Crystal record: HfZrGa (P4/nmm)

This crystal was modelled from HfZrSn (P4/nmm) by replacing Sn by Ga.

Method
We optimised the atoms and lattice with plane-wave r2SCAN, keeping the symmetry. For comparison we relaxed it with the hybrid HSE06, PBEsol and the machine-learned potential MACE-MPA-0.

Computing times, on virtual CPUs of a shared Intel Xeon server
Method | k-points | One run
r2SCAN | 10×10×5 | 3.9 min on 1 CPU
PBEsol | 10×10×5 | 1.9 min on 1 CPU
r2SCAN+SOC | 10×10×5 | 5 min on 2 CPUs
HSE06 | 8×8×4 | 3 min on 4 CPUs
HSEsol | 8×8×4 | 3.7 min on 4 CPUs
MACE-MPA-0 | n/a | 1.1 s on 1 CPU
One run is the wall time to compute the 6-atom cell from scratch, at fixed geometry with those k-points, plus any analysis of its bands, orbitals and charges, which differs between methods.

HSE06 tends to make a metal's bands too wide and its moments too large, so a GGA is often nearer to measurement. The density of states is a broadened average over interpolated bands, and can be 20% or more from the value at the Fermi level itself.

Structure
The crystal is tetragonal (P4/nmm). Its primitive cell in POSCAR format:
HfZrGa
1.0
4.0257 0 0
0 4.0257 0
0 0 7.5593
Zr Ga Hf
2 2 2
Direct
0.5 0 0.3486
0 0.5 0.6514
0.5 0 0.7233
0 0.5 0.2767
0 0 0
0.5 0.5 0

Properties
Property | r2SCAN | HSE06 | PBEsol | MACE-MPA-0
Formation energy (eV/atom) | −0.426 | −0.394 | −0.401 | −0.377
Volume per atom (Å³) | 20.42 | 20.63 | 19.81 | 20.50
Bulk modulus (GPa) | n/a | n/a | 114 | 88
Density of states at E_F (states/eV per atom) | 0.86 | 0.66 | 0.93 | n/a
Shear modulus (GPa) | n/a | n/a | 47 | 32
Debye temperature from elasticity (K) | n/a | n/a | 274 | 229
Highest phonon at Γ (cm⁻¹) | 201 | n/a | 206 | 153

It has no band gap in r2SCAN, and the states at the Fermi level are mainly Hf d and Zr d. It has none in HSE06 or HSEsol either.

Stability
At 0 K, r2SCAN finds no imaginary vibration at the zone centre.